Relaxed structures: Hf3CN2

Films of Hf3CN2 with (100) faces were cut to different thicknesses. Each has the bulk's composition, and bare surfaces. Indices refer to the conventional cell of the ordered crystal (C2/m). On the cubic axes of the simpler crystal in which C and N aren't told apart, (100) is of the type {110}. The in-plane lattice was held at the bulk's, and all atoms relaxed.

The (100) surface of Hf3CN2 (C2/m), 4.9 Å film, relaxed in PBE (VASP):
12
Lattice="9.1461 0 0 0 3.2368 0 0 0 16.2866" pbc="T T F"
C 4.577 1.618 6.542
N 0.004 1.618 6.62
Hf 2.293 1.618 6.622
Hf 6.861 1.618 6.622
Hf 0.004 0 8.139
N 2.291 0 8.143
Hf 4.577 0 8.148
N 6.864 0 8.143
C 0.004 1.618 9.745
Hf 2.288 1.618 9.665
N 4.577 1.618 9.666
Hf 6.867 1.618 9.665

The (100) surface of Hf3CN2 (C2/m), 9.7 Å film, relaxed in PBE (VASP):
24
Lattice="9.1461 0 0 0 3.2368 0 0 0 21.1377" pbc="T T F"
N 0.01 1.618 6.628
Hf 2.295 1.618 6.633
C 4.577 1.618 6.582
Hf 6.872 1.618 6.616
Hf 4.588 0 8.03
Hf 0.003 0 8.088
N 2.295 0 8.124
N 6.869 0 8.081
C 0.022 1.618 9.765
Hf 2.282 1.618 9.751
N 4.558 1.618 9.794
Hf 6.872 1.618 9.783
N 2.314 0 11.344
Hf 0 0 11.355
Hf 4.59 0 11.387
C 6.85 0 11.373
N 4.577 1.618 13.013
Hf 6.869 1.618 13.049
N 0.004 1.618 13.057
Hf 2.284 1.618 13.108
Hf 0 0 14.522
Hf 4.578 0 14.505
N 6.862 0 14.509
C 2.295 0 14.556

The (100) surface of Hf3CN2 (C2/m), 14.6 Å film, relaxed in PBE (VASP):
36
Lattice="9.1461 0 0 0 3.2368 0 0 0 25.9889" pbc="T T F"
N 0.002 1.618 6.613
C 4.575 1.618 6.573
Hf 6.873 1.618 6.643
Hf 2.302 1.618 6.653
Hf 4.585 0 8.021
Hf 0.008 0 8.066
N 2.298 0 8.116
N 6.868 0 8.073
Hf 2.28 1.618 9.747
C 0.024 1.618 9.758
N 4.557 1.618 9.808
Hf 6.874 1.618 9.776
Hf 9.136 0 11.331
N 2.314 0 11.368
Hf 4.607 0 11.377
C 6.856 0 11.391
N 0.008 1.618 12.994
Hf 2.275 1.618 13.019
N 4.581 1.618 12.994
Hf 6.888 1.618 12.97
C 2.307 0 14.598
Hf 4.555 0 14.612
N 6.849 0 14.621
Hf 0.027 0 14.658
Hf 2.289 1.618 16.213
N 4.606 1.618 16.181
Hf 6.883 1.618 16.242
C 9.139 1.618 16.231
Hf 0.008 0 17.922
N 2.295 0 17.915
N 6.865 0 17.873
Hf 4.578 0 17.968
Hf 2.289 1.618 19.346
Hf 6.861 1.618 19.335
N 0.015 1.618 19.376
C 4.588 1.618 19.415
